Relaxed structures: SmNi2Si2

One point defect at a time was put into SmNi2Si2: Si-on-Ni antisite; Sm-on-Ni antisite. The perfect cell has 25 atoms. Its lattice was held, and the atoms relaxed.

A neutral Si-on-Ni antisite in SmNi2Si2 (I4/mmm), 25-atom cell, spin-polarized, relaxed in PBEsol:
{"group": "I-4", "cell": {"a": 8.867, "c": 9.601}, "sites": [["Ni", "2c", 0, 0.5, 0.25], ["Ni", "8g", 0.0986, 0.2023, 0.7494], ["Ni", "8g", 0.0992, 0.2, 0.2521], ["Si", "2d", 0, 0.5, 0.75], ["Si", "4e", 0, 0, 0.3709], ["Si", "8g", 0.1001, 0.7014, 0.1317], ["Si", "8g", 0.1052, 0.7097, 0.8777], ["Sm", "2a", 0, 0, 0], ["Sm", "8g", 0.0977, 0.6987, 0.4999]]}
